Relaxed structures: Mg3Pb4S3Se4

In Mg3Pb4S3Se4, one Se atom in 12 (site 4 of 4) was replaced by Cl, As or Sb. All runs used one cell of 42 atoms, in which the atoms and the lattice relaxed.

Mg3Pb4S3Se4 (Cm), relaxed in r2SCAN:
{"group": "Cm", "cell": {"a": 7.02, "b": 4.053, "c": 24.019, "beta": 95.59}, "sites": [["Mg", "2a", 0.1452, 0, 0.4358], ["Mg", "2a", 0.352, 0.5, 0.556], ["Mg", "2a", 0.4987, 0.5, 0.996], ["Pb", "2a", 0.067, 0.5, 0.7008], ["Pb", "2a", 0.2137, 0.5, 0.1412], ["Pb", "2a", 0.2872, 0, 0.8615], ["Pb", "2a", 0.4339, 0, 0.3019], ["S", "2a", 0.1469, 0.5, 0.9409], ["S", "2a", 0.2936, 0.5, 0.3811], ["S", "2a", 0.4995, 0, 0.4984], ["Se", "2a", 0.0743, 0, 0.223], ["Se", "2a", 0.2068, 0, 0.6202], ["Se", "2a", 0.3535, 0, 0.0605], ["Se", "2a", 0.4276, 0.5, 0.7827]]}

Mg3Pb4S3Se4 (Cm), relaxed in PBEsol:
{"group": "Cm", "cell": {"a": 6.972, "b": 4.024, "c": 23.722, "beta": 95.62}, "sites": [["Mg", "2a", 0.1452, 0, 0.4358], ["Mg", "2a", 0.3521, 0.5, 0.5561], ["Mg", "2a", 0.4987, 0.5, 0.996], ["Pb", "2a", 0.0672, 0.5, 0.7012], ["Pb", "2a", 0.2138, 0.5, 0.1416], ["Pb", "2a", 0.2873, 0, 0.8618], ["Pb", "2a", 0.4339, 0, 0.3021], ["S", "2a", 0.1468, 0.5, 0.9405], ["S", "2a", 0.2934, 0.5, 0.3806], ["S", "2a", 0.4994, 0, 0.498], ["Se", "2a", 0.0742, 0, 0.2229], ["Se", "2a", 0.2069, 0, 0.6203], ["Se", "2a", 0.3535, 0, 0.0605], ["Se", "2a", 0.4276, 0.5, 0.7826]]}

Mg3Pb4S3Se4 (Cm), relaxed in r2SCAN+rVV10:
{"group": "Cm", "cell": {"a": 6.985, "b": 4.032, "c": 23.924, "beta": 95.58}, "sites": [["Mg", "2a", 0.1452, 0, 0.4359], ["Mg", "2a", 0.3521, 0.5, 0.5561], ["Mg", "2a", 0.4987, 0.5, 0.9961], ["Pb", "2a", 0.0671, 0.5, 0.701], ["Pb", "2a", 0.2137, 0.5, 0.1413], ["Pb", "2a", 0.2873, 0, 0.8616], ["Pb", "2a", 0.4339, 0, 0.3019], ["S", "2a", 0.1469, 0.5, 0.9408], ["S", "2a", 0.2936, 0.5, 0.381], ["S", "2a", 0.4994, 0, 0.4982], ["Se", "2a", 0.0743, 0, 0.2229], ["Se", "2a", 0.2068, 0, 0.6201], ["Se", "2a", 0.3535, 0, 0.0604], ["Se", "2a", 0.4276, 0.5, 0.7826]]}

Mg3Pb4S3Se4 (started in Cm), relaxed in HSE06:
{"group": "R3m", "cell": {"a": 4.053, "c": 71.417}, "sites": [["Mg", "3a", 0, 0, 0.1452], ["Mg", "3a", 0, 0, 0.8519], ["Mg", "3a", 0, 0, 0.9986], ["Pb", "3a", 0, 0, 0.2871], ["Pb", "3a", 0, 0, 0.434], ["Pb", "3a", 0, 0, 0.5669], ["Pb", "3a", 0, 0, 0.7137], ["S", "3a", 0, 0, 0.4995], ["S", "3a", 0, 0, 0.647], ["S", "3a", 0, 0, 0.7937], ["Se", "3a", 0, 0, 0.0744], ["Se", "3a", 0, 0, 0.2068], ["Se", "3a", 0, 0, 0.3536], ["Se", "3a", 0, 0, 0.9276]]}

Mg3Pb4S3Se4 (started in Cm), relaxed in r2SCANh:
{"group": "R3m", "cell": {"a": 4.048, "c": 71.589}, "sites": [["Mg", "3a", 0, 0, 0.1452], ["Mg", "3a", 0, 0, 0.852], ["Mg", "3a", 0, 0, 0.9986], ["Pb", "3a", 0, 0, 0.2871], ["Pb", "3a", 0, 0, 0.4339], ["Pb", "3a", 0, 0, 0.5669], ["Pb", "3a", 0, 0, 0.7137], ["S", "3a", 0, 0, 0.4995], ["S", "3a", 0, 0, 0.647], ["S", "3a", 0, 0, 0.7937], ["Se", "3a", 0, 0, 0.0744], ["Se", "3a", 0, 0, 0.2068], ["Se", "3a", 0, 0, 0.3536], ["Se", "3a", 0, 0, 0.9276]]}

Cl substituting for Se (site 4 of 4) in Mg3Pb4S3Se4 (Cm), 1 in 12, relaxed in r2SCAN:
42
Lattice="6.046 -3.4907 -0.0269 6.0162 3.439 -0.0134 -2.0961 1.2102 24.3559" pbc="T T T"
Cl 4.052 2.269 1.112
Se 6.077 -1.2 1.399
Se 8.069 2.249 1.399
Pb 4.021 -2.291 3.51
Pb 1.969 1.136 3.523
Pb 6.039 1.122 3.495
Se 0.002 0.041 5.448
Se 3.986 -0.04 5.435
Se 7.961 0.012 5.363
Pb 6.004 -1.166 7.398
Pb 1.986 -1.143 7.411
Pb 3.984 2.308 7.422
S 9.966 1.145 9.319
S 1.936 1.199 9.346
S 5.908 1.197 9.32
Mg -0.073 0.044 10.68
Mg 3.946 0.024 10.666
Mg 7.98 0.001 10.658
S 5.98 -1.141 12.138
S 7.969 2.304 12.138
S 3.951 2.327 12.172
Mg 9.996 1.139 13.533
Mg 5.976 1.158 13.546
Mg 1.957 1.177 13.56
Se -0.041 0.026 15.094
Se 3.978 0.006 15.081
Se 7.998 -0.009 15.071
Pb 5.986 -1.153 17.022
Pb 1.966 -1.135 17.036
Pb 3.963 2.32 17.036
Se 9.997 1.138 18.998
Se 1.958 1.177 19.025
Se 5.978 1.157 19.012
Pb -0.053 0.031 20.933
Pb 3.967 0.013 20.919
Pb 7.988 -0.004 20.908
S 5.987 -1.147 22.845
S 7.978 2.301 22.845
S 3.951 2.327 22.857
Mg 1.954 1.132 24.171
Mg -2.029 1.215 24.185
Mg 5.934 1.183 24.157

Cl substituting for Se (site 4 of 4) in Mg3Pb4S3Se4 (Cm), 1 in 12, relaxed in PBEsol:
42
Lattice="5.9972 -3.4625 -0.0279 5.9695 3.4145 -0.0139 -2.0832 1.2027 24.0775" pbc="T T T"
Cl 4.01 2.259 1.134
Se 6.017 -1.184 1.396
Se 7.995 2.243 1.396
Pb 5.982 1.12 3.45
Pb 3.989 -2.28 3.461
Pb 1.96 1.132 3.475
Se 7.899 0.014 5.316
Se 0.007 0.043 5.383
Se 3.956 -0.044 5.369
Pb 5.953 -1.152 7.32
Pb 1.966 -1.133 7.334
Pb 3.944 2.297 7.31
S 9.894 1.135 9.19
S 1.928 1.188 9.218
S 5.874 1.182 9.191
Mg -0.065 0.039 10.547
Mg 3.923 0.021 10.533
Mg 7.916 0.004 10.52
S 5.935 -1.134 11.984
S 3.925 2.308 12.011
S 7.911 2.288 11.984
Mg 9.92 1.131 13.372
Mg 1.944 1.167 13.4
Mg 5.93 1.15 13.386
Se -0.039 0.025 14.923
Se 3.948 0.005 14.909
Se 7.935 -0.007 14.896
Pb 5.937 -1.141 16.842
Pb 1.948 -1.125 16.856
Pb 3.929 2.306 16.854
Se 3.947 -2.278 18.796
Se 1.938 1.167 18.81
Se 5.924 1.154 18.797
Pb -0.059 0.035 20.702
Pb 3.929 0.018 20.688
Pb 7.919 0.002 20.673
S 5.929 -1.13 22.59
S 3.909 2.317 22.603
S 7.905 2.291 22.59
Mg 1.927 1.14 23.899
Mg -2.032 1.208 23.913
Mg 5.884 1.177 23.885

Cl substituting for Se (site 4 of 4) in Mg3Pb4S3Se4 (Cm), 1 in 12, relaxed in r2SCAN+rVV10:
42
Lattice="6.0048 -3.4669 -0.0281 5.9786 3.4215 -0.014 -2.0856 1.2041 24.2858" pbc="T T T"
Cl 4.023 2.259 1.114
Se 6.034 -1.188 1.398
Se 8.014 2.241 1.398
Pb 3.995 -2.289 3.492
Pb 1.97 1.137 3.506
Pb 5.986 1.126 3.477
Se 0.01 0.045 5.434
Se 3.961 -0.047 5.42
Se 7.902 0.02 5.35
Pb 5.962 -1.154 7.381
Pb 1.97 -1.135 7.395
Pb 3.952 2.3 7.384
S 9.903 1.143 9.286
S 1.925 1.193 9.314
S 5.871 1.192 9.284
Mg -0.072 0.043 10.645
Mg 3.921 0.025 10.631
Mg 7.924 0.007 10.62
S 5.94 -1.132 12.099
S 3.925 2.316 12.129
S 7.918 2.295 12.099
Mg 9.931 1.137 13.493
Mg 1.944 1.171 13.521
Mg 5.937 1.154 13.506
Se -0.041 0.026 15.049
Se 3.952 0.007 15.035
Se 7.945 -0.005 15.025
Pb 1.952 -1.126 16.996
Pb 5.945 -1.142 16.982
Pb 3.936 2.31 16.996
Se 9.93 1.138 18.942
Se 1.943 1.172 18.97
Se 5.935 1.156 18.956
Pb 7.932 0.003 20.846
Pb -0.056 0.034 20.873
Pb 3.937 0.017 20.859
S 5.942 -1.133 22.78
S 3.918 2.32 22.794
S 7.921 2.294 22.78
Mg 1.936 1.132 24.105
Mg -2.023 1.21 24.119
Mg 5.892 1.181 24.09

Cl substituting for Se (site 4 of 4) in Mg3Pb4S3Se4 (Cm), 1 in 12, relaxed in HSE06:
42
Lattice="6.0273 -3.4799 0.0001 6.0238 3.4739 0.0001 -2.0085 1.1596 24.2148" pbc="T T T"
Cl 4.019 2.314 1.076
Se 6.028 -1.162 1.446
Se 8.034 2.312 1.446
Pb 10.04 1.142 3.509
Pb 2.017 1.166 3.509
Pb 6.01 1.164 3.506
Se 4.014 -0.071 5.411
Se 0.058 0.037 5.411
Se 7.968 0.034 5.407
Pb 2.007 -1.158 7.371
Pb 6.023 -1.161 7.371
Pb 4.016 2.316 7.413
S 10.04 1.116 9.283
S 2.04 1.178 9.283
S 5.988 1.177 9.282
Mg 4.014 0.002 10.611
Mg 8.038 -0.006 10.617
Mg 6.019 3.475 10.611
S 2.011 -1.161 12.083
S 6.028 -1.163 12.083
S 4.013 2.318 12.115
Mg 10.043 1.149 13.484
Mg 2.013 1.16 13.484
Mg 6.024 1.157 13.482
Se 0.007 0.001 15.013
Se 4.02 -0.009 15.013
Se 8.031 -0.002 15.017
Pb 2.011 -1.161 16.96
Pb 6.028 -1.163 16.96
Pb 4.018 2.315 16.958
Se 2.011 1.159 18.929
Se 6.029 1.154 18.929
Se 10.043 1.151 18.929
Pb 0.002 -0.001 20.83
Pb 4.019 -0.003 20.83
Pb 8.037 -0.006 20.822
S 2.011 -1.157 22.74
S 6.024 -1.165 22.74
S 4.023 2.312 22.736
Mg 4.062 -2.298 24.045
Mg 2.011 1.11 24.045
Mg 5.984 1.18 24.045

As substituting for Se (site 4 of 4) in Mg3Pb4S3Se4 (Cm), 1 in 12, spin-polarized, relaxed in r2SCAN:
42
Lattice="6.0635 -3.5008 -0.0008 6.0616 3.4974 -0.0004 -2.0234 1.1682 23.9581" pbc="T T T"
Se 2.021 -1.167 1.465
Se 6.063 -1.168 1.465
As 4.041 2.332 1.532
Pb 10.103 1.092 3.302
Pb 2.082 1.202 3.303
Pb 5.999 1.201 3.302
Se 4.041 0.002 5.356
Se 8.084 -0.003 5.355
Se 6.058 3.497 5.356
Pb 2.02 -1.166 7.212
Pb 6.062 -1.167 7.212
Pb 4.04 2.332 7.185
S 4.041 -2.333 9.162
S 2.019 1.166 9.162
S 6.061 1.165 9.161
Mg -0.001 0.001 10.416
Mg 4.04 -0.001 10.416
Mg 8.082 -0.001 10.415
S 2.02 -1.166 11.972
S 6.062 -1.168 11.971
S 4.04 2.332 11.963
Mg 4.041 -2.334 13.297
Mg 2.02 1.167 13.297
Mg 6.061 1.165 13.297
Se 0 0.001 14.878
Se 4.041 -0.002 14.878
Se 8.082 -0.001 14.877
Pb 2.02 -1.167 16.78
Pb 6.062 -1.167 16.78
Pb 4.04 2.332 16.779
Se 4.043 -2.332 18.762
Se 2.019 1.164 18.763
Se 6.059 1.167 18.763
Pb -0.001 0.001 20.638
Pb 4.04 -0.001 20.637
Pb 8.082 -0.001 20.639
S 6.069 -1.163 22.569
S 4.032 2.337 22.569
S 8.081 2.323 22.569
Mg 4.046 -2.329 23.86
Mg 2.019 1.16 23.86
Mg 6.054 1.169 23.86

As substituting for Se (site 4 of 4) in Mg3Pb4S3Se4 (Cm), 1 in 12, spin-polarized, relaxed in PBEsol:
42
Lattice="6.0183 -3.4747 0.0003 6.0174 3.473 0.0001 -2.0052 1.1577 23.6669" pbc="T T T"
Se 2.006 -1.158 1.451
Se 6.018 -1.159 1.451
As 4.011 2.316 1.5
Pb 10.029 1.086 3.283
Pb 2.067 1.193 3.282
Pb 5.955 1.193 3.281
Se 0.005 0.003 5.272
Se 4.012 -0.006 5.273
Se 8.017 0.003 5.272
Pb 2.005 -1.158 7.135
Pb 6.017 -1.158 7.135
Pb 4.011 2.316 7.111
S 4.012 -2.317 9.03
S 2.006 1.158 9.03
S 6.016 1.158 9.03
Mg -0.001 0 10.296
Mg 4.011 0 10.296
Mg 8.024 -0.001 10.296
S 2.007 -1.158 11.808
S 6.019 -1.159 11.808
S 4.012 2.315 11.807
Mg 4.013 -2.317 13.145
Mg 2.007 1.157 13.145
Mg 6.019 1.157 13.145
Se 0.002 -0.001 14.693
Se 4.013 -0.001 14.693
Se 8.025 -0.002 14.693
Pb 2.008 -1.159 16.592
Pb 6.019 -1.16 16.593
Pb 4.013 2.314 16.591
Se 4.014 -2.318 18.535
Se 2.008 1.157 18.535
Se 6.019 1.156 18.536
Pb 0.002 -0.001 20.396
Pb 4.013 -0.001 20.396
Pb 8.025 -0.002 20.399
S 6.02 -1.159 22.282
S 4.012 2.315 22.281
S 8.025 2.313 22.282
Mg 4.017 -2.316 23.579
Mg 2.007 1.153 23.579
Mg 6.015 1.159 23.579

As substituting for Se (site 4 of 4) in Mg3Pb4S3Se4 (Cm), 1 in 12, spin-polarized, relaxed in r2SCAN+rVV10:
42
Lattice="6.0291 -3.4809 0.0001 6.0286 3.48 0 -2.0094 1.1601 23.8761" pbc="T T T"
Se 2.01 -1.16 1.458
Se 6.029 -1.161 1.458
As 4.019 2.32 1.533
Pb 10.048 1.088 3.301
Pb 2.071 1.196 3.301
Pb 5.966 1.196 3.3
Se 4.019 0.001 5.325
Se 8.039 -0.001 5.324
Se 6.028 3.48 5.325
Pb 2.009 -1.16 7.184
Pb 6.028 -1.16 7.184
Pb 4.018 2.32 7.163
S 4.019 -2.317 9.119
S 2.006 1.159 9.119
S 6.031 1.159 9.119
Mg 4.019 0.002 10.385
Mg 8.04 -0.001 10.385
Mg 6.026 3.479 10.385
S 2.01 -1.161 11.926
S 6.029 -1.161 11.926
S 4.019 2.32 11.927
Mg 4.02 -2.32 13.256
Mg 2.009 1.159 13.256
Mg 6.03 1.159 13.256
Se 0.001 -0.001 14.82
Se 4.02 -0.001 14.82
Se 8.04 -0.001 14.818
Pb 2.011 -1.16 16.729
Pb 6.029 -1.161 16.729
Pb 4.02 2.319 16.729
Se 2.009 1.162 18.706
Se 6.033 1.157 18.707
Se 10.046 1.158 18.706
Pb 0.001 0 20.569
Pb 4.02 -0.001 20.569
Pb 8.039 -0.001 20.575
S 6.03 -1.16 22.488
S 4.018 2.32 22.487
S 8.039 2.318 22.488
Mg 4.02 -2.321 23.786
Mg 2.01 1.16 23.786
Mg 6.029 1.16 23.786

As substituting for Se (site 4 of 4) in Mg3Pb4S3Se4 (Cm), 1 in 12, spin-polarized, relaxed in HSE06:
42
Lattice="6.0507 -3.4934 0.0027 6.0542 3.4995 0.0014 -2.0088 1.1598 23.882" pbc="T T T"
Se 2.014 -1.158 1.47
Se 6.045 -1.163 1.471
As 4.035 2.334 1.521
Pb 10.088 1.092 3.287
Pb 2.086 1.205 3.284
Pb 5.979 1.211 3.292
Se 0.009 0.003 5.342
Se 4.037 -0.007 5.344
Se 8.079 -0.001 5.367
Pb 4.041 2.33 7.134
Pb 2.022 -1.164 7.191
Pb 6.054 -1.167 7.192
S 2.019 1.167 9.135
S 6.062 1.163 9.141
S 10.088 1.17 9.138
Mg 4.039 0.001 10.377
Mg 8.075 0.001 10.379
Mg 6.057 3.496 10.377
S 2.023 -1.166 11.945
S 6.056 -1.167 11.946
S 4.044 2.329 11.94
Mg 4.04 -2.332 13.242
Mg 2.024 1.163 13.241
Mg 6.061 1.164 13.242
Se 0.007 -0.005 14.841
Se 4.043 -0.002 14.842
Se 8.077 0 14.842
Pb 2.023 -1.169 16.722
Pb 6.059 -1.166 16.724
Pb 4.043 2.329 16.723
Se 4.04 -2.329 18.717
Se 2.021 1.161 18.716
Se 6.061 1.164 18.718
Pb 4.041 0.001 20.573
Pb 8.076 0.001 20.578
Pb 6.058 3.495 20.573
S 6.059 -1.162 22.5
S 4.036 2.333 22.512
S 8.074 2.329 22.5
Mg 4.047 -2.324 23.783
Mg 2.02 1.153 23.782
Mg 6.062 1.163 23.788

As substituting for Se (site 4 of 4) in Mg3Pb4S3Se4 (Cm), 1 in 12, spin-polarized, relaxed in r2SCANh:
42
Lattice="6.0434 -3.4892 0.0027 6.0473 3.496 0.0014 -2.0063 1.1583 23.9446" pbc="T T T"
Se 2.012 -1.157 1.468
Se 6.039 -1.162 1.469
As 4.03 2.332 1.534
Pb 10.076 1.094 3.292
Pb 2.082 1.203 3.289
Pb 5.973 1.21 3.294
Se 0.004 -0.001 5.358
Se 4.033 0 5.359
Se 8.072 -0.002 5.379
Pb 4.037 2.328 7.149
Pb 2.019 -1.162 7.202
Pb 6.046 -1.165 7.204
S 4.029 -2.327 9.158
S 2.016 1.166 9.156
S 6.056 1.162 9.163
Mg 4.034 0.002 10.403
Mg 8.066 0.001 10.406
Mg 6.05 3.493 10.403
S 2.021 -1.164 11.977
S 6.049 -1.166 11.978
S 4.04 2.326 11.972
Mg 4.035 -2.33 13.283
Mg 2.022 1.162 13.282
Mg 6.054 1.163 13.283
Se 4.039 -0.002 14.883
Se 8.068 0 14.882
Se 6.055 3.491 14.883
Pb 2.021 -1.167 16.769
Pb 6.051 -1.164 16.77
Pb 4.038 2.327 16.77
Se 4.034 -2.327 18.769
Se 2.019 1.161 18.767
Se 6.055 1.163 18.77
Pb 4.036 0.001 20.626
Pb 8.066 0.001 20.632
Pb 6.051 3.492 20.626
S 6.051 -1.161 22.558
S 4.031 2.331 22.568
S 8.065 2.327 22.558
Mg 4.037 -2.325 23.848
Mg 2.018 1.158 23.846
Mg 6.058 1.16 23.852

Sb substituting for Se (site 4 of 4) in Mg3Pb4S3Se4 (Cm), 1 in 12, spin-polarized, relaxed in r2SCAN:
42
Lattice="6.0843 -3.5128 0.0005 6.0842 3.5125 0.0003 -2.0265 1.17 24.05" pbc="T T T"
Se 2.028 -1.171 1.464
Se 6.084 -1.171 1.464
Sb 4.055 2.342 1.534
Pb 4.056 -2.331 3.395
Pb 2.019 1.165 3.394
Pb 6.093 1.166 3.393
Se 4.056 0.021 5.43
Se 8.13 -0.01 5.429
Se 6.066 3.502 5.43
Pb 2.028 -1.171 7.281
Pb 6.084 -1.171 7.281
Pb 4.056 2.342 7.26
S 4.056 -2.338 9.226
S 2.025 1.169 9.225
S 6.087 1.169 9.225
Mg 4.056 0.002 10.471
Mg 8.114 -0.001 10.472
Mg 6.083 3.512 10.471
S 2.029 -1.171 12.034
S 6.085 -1.172 12.034
S 4.058 2.341 12.028
Mg 4.057 -2.342 13.348
Mg 2.029 1.17 13.348
Mg 6.086 1.17 13.348
Se 0.002 -0.001 14.933
Se 4.058 -0.001 14.933
Se 8.114 -0.001 14.933
Pb 2.03 -1.172 16.826
Pb 6.086 -1.172 16.826
Pb 4.058 2.341 16.825
Se 2.03 1.171 18.809
Se 6.087 1.169 18.809
Se 10.141 1.169 18.809
Pb 0.002 -0.001 20.667
Pb 4.058 -0.001 20.667
Pb 8.114 -0.001 20.67
S 6.096 -1.167 22.598
S 4.049 2.346 22.597
S 8.114 2.329 22.598
Mg 4.156 -2.287 23.886
Mg 2.03 1.057 23.885
Mg 5.988 1.227 23.886

Sb substituting for Se (site 4 of 4) in Mg3Pb4S3Se4 (Cm), 1 in 12, spin-polarized, relaxed in PBEsol:
42
Lattice="6.0366 -3.4852 0.0005 6.0359 3.4841 0.0002 -2.0108 1.161 23.7818" pbc="T T T"
Se 2.012 -1.162 1.461
Se 6.036 -1.162 1.461
Sb 4.023 2.324 1.492
Pb 4.024 -2.314 3.377
Pb 2.004 1.157 3.377
Pb 6.043 1.157 3.376
Se 4.024 0.017 5.357
Se 8.062 -0.009 5.357
Se 6.02 3.476 5.357
Pb 2.011 -1.161 7.197
Pb 6.036 -1.162 7.197
Pb 4.023 2.323 7.19
S 4.024 -2.323 9.103
S 2.011 1.162 9.103
S 6.036 1.161 9.103
Mg 4.024 0.001 10.363
Mg 8.049 -0.001 10.364
Mg 6.035 3.484 10.363
S 2.013 -1.161 11.879
S 6.036 -1.163 11.88
S 4.025 2.322 11.877
Mg 4.026 -2.324 13.212
Mg 2.013 1.161 13.212
Mg 6.037 1.16 13.212
Se 0.002 -0.001 14.763
Se 4.026 -0.002 14.763
Se 8.05 -0.002 14.762
Pb 6.039 -1.163 16.652
Pb 4.025 2.322 16.65
Pb 8.05 2.32 16.652
Se 4.028 -2.324 18.593
Se 2.014 1.159 18.593
Se 6.037 1.161 18.594
Pb 0.002 -0.001 20.449
Pb 4.026 -0.002 20.449
Pb 8.05 -0.002 20.445
S 6.055 -1.154 22.329
S 4.011 2.33 22.328
S 8.05 2.303 22.329
Mg 4.127 -2.267 23.629
Mg 2.014 1.044 23.628
Mg 5.936 1.219 23.629

Sb substituting for Se (site 4 of 4) in Mg3Pb4S3Se4 (Cm), 1 in 12, spin-polarized, relaxed in r2SCAN+rVV10:
42
Lattice="6.0504 -3.4932 -0.0016 6.0476 3.4884 -0.0008 -2.0214 1.167 23.9654" pbc="T T T"
Se 2.016 -1.164 1.454
Se 6.049 -1.166 1.453
Sb 4.031 2.326 1.526
Pb 4.033 -2.314 3.389
Pb 2.003 1.156 3.389
Pb 6.06 1.155 3.388
Se 4.031 0.023 5.405
Se 8.083 -0.014 5.404
Se 6.026 3.477 5.405
Pb 4.029 2.327 7.24
Pb 2.015 -1.163 7.252
Pb 6.047 -1.165 7.251
S 4.031 -2.326 9.185
S 2.012 1.163 9.185
S 6.048 1.161 9.184
Mg 4.03 0.001 10.44
Mg 8.064 -0.002 10.44
Mg 6.044 3.489 10.44
S 2.014 -1.162 11.982
S 6.046 -1.165 11.981
S 4.03 2.326 11.977
Mg 4.031 -2.327 13.306
Mg 2.013 1.165 13.306
Mg 6.047 1.162 13.306
Se -0.002 0.002 14.873
Se 4.03 -0.001 14.873
Se 8.063 -0.002 14.871
Pb 2.014 -1.163 16.77
Pb 6.047 -1.164 16.769
Pb 4.028 2.327 16.768
Se 4.03 -2.327 18.738
Se 2.013 1.165 18.738
Se 6.046 1.163 18.738
Pb -0.003 0.002 20.596
Pb 4.029 0 20.596
Pb 8.062 -0.001 20.598
S 6.058 -1.157 22.515
S 4.016 2.335 22.514
S 8.061 2.312 22.515
Mg 4.124 -2.272 23.805
Mg 2.012 1.056 23.806
Mg 5.949 1.218 23.805

Sb substituting for Se (site 4 of 4) in Mg3Pb4S3Se4 (Cm), 1 in 12, spin-polarized, relaxed in HSE06:
42
Lattice="6.0806 -3.5106 -0.0017 6.0775 3.5053 -0.0008 -2.0318 1.1731 23.9907" pbc="T T T"
Se 2.025 -1.164 1.479
Se 6.073 -1.174 1.478
Sb 4.05 2.338 1.513
Pb 4.051 -2.337 3.368
Pb 2.022 1.169 3.369
Pb 6.077 1.168 3.375
Se 4.05 0.004 5.416
Se 8.116 -0.01 5.431
Se 6.071 3.504 5.416
Pb 4.05 2.338 7.211
Pb 6.081 -1.171 7.262
Pb 8.104 2.333 7.262
S 4.053 -2.338 9.203
S 2.023 1.168 9.204
S 6.085 1.163 9.206
Mg 4.053 0.001 10.44
Mg 8.107 -0.005 10.439
Mg 6.075 3.504 10.44
S 2.026 -1.167 12.008
S 6.077 -1.173 12.007
S 4.05 2.338 12.003
Mg 4.051 -2.338 13.303
Mg 2.022 1.17 13.304
Mg 6.076 1.168 13.302
Se 4.049 0.001 14.899
Se 8.101 -0.001 14.897
Se 6.073 3.507 14.899
Pb 6.076 -1.169 16.776
Pb 4.046 2.34 16.777
Pb 8.1 2.337 16.776
Se 4.049 -2.337 18.768
Se 2.021 1.17 18.769
Se 6.074 1.169 18.767
Pb -0.005 0.003 20.618
Pb 4.048 0.001 20.617
Pb 8.101 -0.001 20.611
S 6.083 -1.163 22.546
S 8.098 2.328 22.546
S 4.038 2.345 22.555
Mg 4.149 -2.277 23.825
Mg 2.018 1.054 23.825
Mg 5.977 1.225 23.826

Sb substituting for Se (site 4 of 4) in Mg3Pb4S3Se4 (Cm), 1 in 12, spin-polarized, relaxed in r2SCANh:
42
Lattice="6.0742 -3.5069 -0.0006 6.0722 3.5035 -0.0003 -2.0265 1.17 24.0447" pbc="T T T"
Se 2.024 -1.163 1.476
Se 6.068 -1.172 1.475
Sb 4.046 2.337 1.535
Pb 4.048 -2.33 3.377
Pb 2.016 1.165 3.377
Pb 6.077 1.165 3.381
Se 4.048 0.009 5.43
Se 8.113 -0.011 5.446
Se 6.063 3.5 5.43
Pb 4.048 2.335 7.223
Pb 6.076 -1.17 7.275
Pb 8.098 2.332 7.275
S 4.05 -2.336 9.223
S 2.022 1.166 9.223
S 6.082 1.161 9.226
Mg 4.051 0.001 10.464
Mg 8.102 -0.005 10.463
Mg 6.071 3.501 10.464
S 2.026 -1.167 12.037
S 6.073 -1.172 12.037
S 4.049 2.335 12.032
Mg 4.049 -2.337 13.339
Mg 2.023 1.168 13.339
Mg 6.072 1.167 13.338
Se 4.047 0.001 14.937
Se 8.096 -0.001 14.935
Se 6.069 3.504 14.937
Pb 2.022 -1.168 16.817
Pb 6.072 -1.168 16.816
Pb 4.045 2.338 16.816
Se 4.047 -2.336 18.81
Se 2.021 1.169 18.81
Se 6.07 1.168 18.809
Pb -0.003 0.001 20.66
Pb 4.046 0.001 20.659
Pb 8.095 -0.001 20.658
S 6.078 -1.163 22.597
S 4.036 2.342 22.605
S 8.093 2.327 22.597
Mg 4.141 -2.28 23.879
Mg 2.019 1.059 23.879
Mg 5.979 1.221 23.88
